Relaxed structures: TiSiC2

In TiSiC2, one C atom in 24 (site 6 of 8) was replaced by N, P or As. All runs used one cell of 48 atoms, in which the atoms and the lattice relaxed.

TiSiC2 (P3m1), relaxed in PBEsol (Quantum ESPRESSO):
{"group": "P3m1", "cell": {"a": 3.178, "c": 21.165}, "sites": [["C", "1a", 0, 0, 0.3989], ["C", "1a", 0, 0, 0.9013], ["C", "1b", "1/3", "2/3", 0.1659], ["C", "1b", "1/3", "2/3", 0.5335], ["C", "1b", "1/3", "2/3", 0.7843], ["C", "1c", "2/3", "1/3", 0.0338], ["C", "1c", "2/3", "1/3", 0.2819], ["C", "1c", "2/3", "1/3", 0.6502], ["Si", "1b", "1/3", "2/3", 0.2537], ["Si", "1b", "1/3", "2/3", 0.6234], ["Si", "1b", "1/3", "2/3", 0.8743], ["Si", "1c", "2/3", "1/3", 0.3726], ["Ti", "1a", 0, 0, 0.497], ["Ti", "1a", 0, 0, 0.9993], ["Ti", "1c", "2/3", "1/3", 0.1302], ["Ti", "1c", "2/3", "1/3", 0.7477]]}

N substituting for C (site 6 of 8) in TiSiC2 (P3m1), 1 in 24, spin-polarized, relaxed in PBEsol (Quantum ESPRESSO):
{"group": "P31m", "cell": {"a": 5.484, "c": 21.231}, "sites": [["C", "1a", 0, 0, 0.3994], ["C", "2b", "1/3", "2/3", 0.3993], ["C", "2b", "1/3", "2/3", 0.901], ["C", "3c", 0, 0.331, 0.7843], ["C", "3c", 0, 0.3333, 0.5338], ["C", "3c", 0, 0.3341, 0.1667], ["C", "3c", 0, 0.6666, 0.6503], ["C", "3c", 0, 0.6668, 0.2826], ["C", "3c", 0, 0.6716, 0.0339], ["N", "1a", 0, 0, 0.8978], ["Si", "3c", 0, 0.3331, 0.623], ["Si", "3c", 0, 0.3336, 0.2542], ["Si", "3c", 0, 0.3344, 0.8727], ["Si", "3c", 0, 0.6666, 0.3729], ["Ti", "1a", 0, 0, 0.4969], ["Ti", "1a", 0, 0, 0.998], ["Ti", "2b", "1/3", "2/3", 0.0011], ["Ti", "2b", "1/3", "2/3", 0.497], ["Ti", "3c", 0, 0.6657, 0.7471], ["Ti", "3c", 0, 0.6684, 0.1304]]}

P substituting for C (site 6 of 8) in TiSiC2 (P3m1), 1 in 24, spin-polarized, relaxed in PBEsol (Quantum ESPRESSO):
{"group": "P31m", "cell": {"a": 5.544, "c": 21.35}, "sites": [["C", "1a", 0, 0, 0.3994], ["C", "2b", "1/3", "2/3", 0.3995], ["C", "2b", "1/3", "2/3", 0.8986], ["C", "3c", 0, 0.331, 0.1689], ["C", "3c", 0, 0.3333, 0.5319], ["C", "3c", 0, 0.3389, 0.7795], ["C", "3c", 0, 0.6548, 0.0382], ["C", "3c", 0, 0.6663, 0.2837], ["C", "3c", 0, 0.6668, 0.6475], ["P", "1a", 0, 0, 0.9048], ["Si", "3c", 0, 0.3326, 0.2558], ["Si", "3c", 0, 0.3337, 0.6207], ["Si", "3c", 0, 0.3762, 0.8674], ["Si", "3c", 0, 0.6666, 0.3735], ["Ti", "1a", 0, 0, 0.0169], ["Ti", "1a", 0, 0, 0.4964], ["Ti", "2b", "1/3", "2/3", 0.0013], ["Ti", "2b", "1/3", "2/3", 0.4963], ["Ti", "3c", 0, 0.6623, 0.1342], ["Ti", "3c", 0, 0.669, 0.7437]]}

As substituting for C (site 6 of 8) in TiSiC2 (P3m1), 1 in 24, relaxed in PBEsol (Quantum ESPRESSO):
{"group": "P31m", "cell": {"a": 5.557, "c": 21.368}, "sites": [["As", "1a", 0, 0, 0.9071], ["C", "1a", 0, 0, 0.3993], ["C", "2b", "1/3", "2/3", 0.3994], ["C", "2b", "1/3", "2/3", 0.8981], ["C", "3c", 0, 0.3307, 0.1692], ["C", "3c", 0, 0.3333, 0.5315], ["C", "3c", 0, 0.3405, 0.7787], ["C", "3c", 0, 0.6516, 0.0388], ["C", "3c", 0, 0.6663, 0.2838], ["C", "3c", 0, 0.6668, 0.647], ["Si", "3c", 0, 0.3326, 0.2561], ["Si", "3c", 0, 0.3337, 0.6203], ["Si", "3c", 0, 0.3849, 0.8661], ["Si", "3c", 0, 0.6665, 0.3737], ["Ti", "1a", 0, 0, 0.0214], ["Ti", "1a", 0, 0, 0.4964], ["Ti", "2b", "1/3", "2/3", 0.0014], ["Ti", "2b", "1/3", "2/3", 0.4962], ["Ti", "3c", 0, 0.6619, 0.1351], ["Ti", "3c", 0, 0.6698, 0.743]]}
